Relaxed structures: Ga3AsSb2

In Ga3AsSb2, every Ga atom was replaced by Al or In. Each began in the structure of Ga3AsSb2, and the atoms and the lattice relaxed within its symmetry.

Al3AsSb2 (Imm2), held on the lattice of Ga3AsSb2, relaxed in PBE (VASP):
{"group": "Imm2", "cell": {"a": 4.293, "b": 12.859, "c": 6.049}, "sites": [["Al", "2a", 0, 0, 0.0232], ["Al", "4d", 0, 0.3428, 0.9883], ["As", "2b", 0, 0.5, 0.7476], ["Sb", "4d", 0, 0.1653, 0.7513]]}
